Relaxed structures: Al3As2Sb

One point defect at a time was put into Al3As2Sb: Al vacancy (next to 3 As and 1 Sb); As-on-Sb antisite. The perfect cell has 54 atoms. Its lattice was held, and the atoms relaxed.

A neutral Al vacancy (next to 3 As and 1 Sb) in Al3As2Sb (P3m1), 54-atom cell, relaxed in r2SCAN:
{"group": "R3m", "cell": {"a": 12.394, "c": 30.426}, "sites": [["Al", "3a", 0, 0, 0.3278], ["Al", "3a", 0, 0, 0.661], ["Al", "9b", 0.1103, 0.5551, 0.5584], ["Al", "9b", 0.1104, 0.2208, 0.2226], ["Al", "9b", 0.1107, 0.5554, 0.2232], ["Al", "9b", 0.2093, 0.1047, 0.1154], ["Al", "9b", 0.2218, 0.1109, 0.7849], ["Al", "9b", 0.2221, 0.4441, 0.1172], ["Al", "18c", 0.0011, 0.3383, 0.6604], ["As", "9b", 0.1087, 0.2173, 0.9718], ["As", "9b", 0.1101, 0.5551, 0.304], ["As", "9b", 0.1111, 0.5555, 0.9702], ["As", "9b", 0.221, 0.1105, 0.1963], ["As", "9b", 0.2215, 0.1108, 0.8651], ["As", "9b", 0.2221, 0.4442, 0.1978], ["Sb", "3a", 0, 0, 0.0654], ["Sb", "3a", 0, 0, 0.4158], ["Sb", "3a", 0, 0, 0.7491], ["Sb", "18c", 0.002, 0.3346, 0.7487]]}

A neutral Al vacancy (next to 3 As and 1 Sb) in Al3As2Sb (P3m1), 54-atom cell, relaxed in PBEsol:
{"group": "R3m", "cell": {"a": 12.375, "c": 30.37}, "sites": [["Al", "3a", 0, 0, 0.3278], ["Al", "3a", 0, 0, 0.6609], ["Al", "9b", 0.1101, 0.555, 0.5587], ["Al", "9b", 0.1102, 0.2205, 0.2227], ["Al", "9b", 0.1107, 0.5554, 0.2233], ["Al", "9b", 0.2036, 0.1018, 0.1151], ["Al", "9b", 0.2218, 0.4436, 0.1173], ["Al", "9b", 0.222, 0.111, 0.785], ["Al", "18c", 0.0018, 0.3398, 0.6602], ["As", "9b", 0.1055, 0.2109, 0.9727], ["As", "9b", 0.1097, 0.5549, 0.3043], ["As", "9b", 0.1108, 0.5554, 0.9705], ["As", "9b", 0.2211, 0.1105, 0.1963], ["As", "9b", 0.2214, 0.1107, 0.8654], ["As", "9b", 0.222, 0.444, 0.198], ["Sb", "3a", 0, 0, 0.0608], ["Sb", "3a", 0, 0, 0.4157], ["Sb", "3a", 0, 0, 0.749], ["Sb", "18c", 0.0035, 0.3354, 0.7486]]}

A neutral As-on-Sb antisite in Al3As2Sb (P3m1), 54-atom cell, relaxed in r2SCAN:
{"group": "R3m", "cell": {"a": 12.394, "c": 30.426}, "sites": [["Al", "3a", 0, 0, 0.3285], ["Al", "3a", 0, 0, 0.6619], ["Al", "3a", 0, 0, 0.9995], ["Al", "9b", 0.1108, 0.2215, 0.2221], ["Al", "9b", 0.111, 0.222, 0.5557], ["Al", "9b", 0.1111, 0.2222, 0.889], ["Al", "9b", 0.2107, 0.1053, 0.1142], ["Al", "9b", 0.222, 0.111, 0.4495], ["Al", "9b", 0.2221, 0.1111, 0.7829], ["Al", "18c", 0.0004, 0.3336, 0.9954], ["As", "3a", 0, 0, 0.0829], ["As", "9b", 0.1105, 0.2209, 0.9707], ["As", "9b", 0.1109, 0.5555, 0.3034], ["As", "9b", 0.1111, 0.2221, 0.3032], ["As", "9b", 0.221, 0.1105, 0.1959], ["As", "9b", 0.2222, 0.4443, 0.5305], ["As", "9b", 0.2222, 0.4443, 0.1971], ["Sb", "3a", 0, 0, 0.4159], ["Sb", "3a", 0, 0, 0.7493], ["Sb", "18c", 0.002, 0.335, 0.7495]]}

A neutral As-on-Sb antisite in Al3As2Sb (P3m1), 54-atom cell, relaxed in PBEsol:
{"group": "R3m", "cell": {"a": 12.375, "c": 30.37}, "sites": [["Al", "3a", 0, 0, 0.3285], ["Al", "3a", 0, 0, 0.6618], ["Al", "3a", 0, 0, 0.9994], ["Al", "9b", 0.1107, 0.2215, 0.222], ["Al", "9b", 0.111, 0.222, 0.5557], ["Al", "9b", 0.1111, 0.5555, 0.5556], ["Al", "9b", 0.2107, 0.1053, 0.1142], ["Al", "9b", 0.222, 0.111, 0.4495], ["Al", "9b", 0.2221, 0.111, 0.7829], ["Al", "18c", 0.0004, 0.3336, 0.9954], ["As", "3a", 0, 0, 0.0827], ["As", "9b", 0.1104, 0.2209, 0.9707], ["As", "9b", 0.1109, 0.5554, 0.3035], ["As", "9b", 0.1111, 0.2221, 0.3032], ["As", "9b", 0.2211, 0.1106, 0.1959], ["As", "9b", 0.2221, 0.4443, 0.1972], ["As", "9b", 0.2221, 0.4443, 0.5306], ["Sb", "3a", 0, 0, 0.4158], ["Sb", "3a", 0, 0, 0.7492], ["Sb", "18c", 0.002, 0.3349, 0.7494]]}
